Relaxed structures: MgPt6Al

One point defect at a time was put into MgPt6Al: Pt-on-Al antisite; Pt vacancy (next to 4 Al and 8 Pt); Mg-on-Pt antisite (next to 4 Al and 8 Pt). The perfect cell has 32 atoms. Its lattice was held, and the atoms relaxed.

A neutral Pt-on-Al antisite in MgPt6Al (P4/mmm), 32-atom cell, relaxed in r2SCAN:
{"group": "I4/mmm", "cell": {"a": 7.822, "c": 15.615}, "sites": [["Al", "2a", 0, 0, 0], ["Al", "4c", 0, 0.5, 0], ["Mg", "4d", 0, 0.5, 0.25], ["Mg", "4e", 0, 0, 0.2513], ["Pt", "2b", 0, 0, 0.5], ["Pt", "8f", 0.25, 0.25, 0.25], ["Pt", "8h", 0.248, 0.248, 0], ["Pt", "16n", 0, 0.2487, 0.1234], ["Pt", "16n", 0, 0.2531, 0.377]]}

A neutral Pt-on-Al antisite in MgPt6Al (P4/mmm), 32-atom cell, relaxed in PBEsol:
{"group": "I4/mmm", "cell": {"a": 7.788, "c": 15.552}, "sites": [["Al", "2a", 0, 0, 0], ["Al", "4c", 0, 0.5, 0], ["Mg", "4d", 0, 0.5, 0.25], ["Mg", "4e", 0, 0, 0.251], ["Pt", "2b", 0, 0, 0.5], ["Pt", "8f", 0.25, 0.25, 0.25], ["Pt", "8h", 0.2484, 0.2484, 0], ["Pt", "16n", 0, 0.249, 0.1234], ["Pt", "16n", 0, 0.2524, 0.377]]}

A neutral Pt vacancy (next to 4 Al and 8 Pt) in MgPt6Al (P4/mmm), 32-atom cell, relaxed in r2SCAN:
{"group": "I4/mmm", "cell": {"a": 7.822, "c": 15.615}, "sites": [["Al", "8h", 0.2474, 0.2474, 0], ["Mg", "8f", 0.25, 0.25, 0.25], ["Pt", "2b", 0, 0, 0.5], ["Pt", "4c", 0, 0.5, 0], ["Pt", "4d", 0, 0.5, 0.25], ["Pt", "4e", 0, 0, 0.2475], ["Pt", "16n", 0, 0.244, 0.1172], ["Pt", "16n", 0, 0.2507, 0.3773]]}

A neutral Pt vacancy (next to 4 Al and 8 Pt) in MgPt6Al (P4/mmm), 32-atom cell, relaxed in PBEsol:
{"group": "I4/mmm", "cell": {"a": 7.788, "c": 15.552}, "sites": [["Al", "8h", 0.2466, 0.2466, 0], ["Mg", "8f", 0.25, 0.25, 0.25], ["Pt", "2b", 0, 0, 0.5], ["Pt", "4c", 0, 0.5, 0], ["Pt", "4d", 0, 0.5, 0.25], ["Pt", "4e", 0, 0, 0.2478], ["Pt", "16n", 0, 0.2445, 0.118], ["Pt", "16n", 0, 0.2505, 0.3774]]}

A neutral Mg-on-Pt antisite (next to 4 Al and 8 Pt) in MgPt6Al (P4/mmm), 32-atom cell, relaxed in r2SCAN:
{"group": "I4/mmm", "cell": {"a": 7.822, "c": 15.615}, "sites": [["Al", "8h", 0.2409, 0.2409, 0.5], ["Mg", "2a", 0, 0, 0], ["Mg", "8f", 0.25, 0.25, 0.25], ["Pt", "2b", 0, 0, 0.5], ["Pt", "4c", 0, 0.5, 0], ["Pt", "4d", 0, 0.5, 0.25], ["Pt", "4e", 0, 0, 0.2476], ["Pt", "16n", 0, 0.2478, 0.1187], ["Pt", "16n", 0, 0.2506, 0.3767]]}

A neutral Mg-on-Pt antisite (next to 4 Al and 8 Pt) in MgPt6Al (P4/mmm), 32-atom cell, relaxed in PBEsol:
{"group": "I4/mmm", "cell": {"a": 7.788, "c": 15.552}, "sites": [["Al", "8h", 0.2415, 0.2415, 0.5], ["Mg", "2a", 0, 0, 0], ["Mg", "8f", 0.25, 0.25, 0.25], ["Pt", "2b", 0, 0, 0.5], ["Pt", "4c", 0, 0.5, 0], ["Pt", "4d", 0, 0.5, 0.25], ["Pt", "4e", 0, 0, 0.2477], ["Pt", "16n", 0, 0.2482, 0.1193], ["Pt", "16n", 0, 0.2505, 0.3766]]}
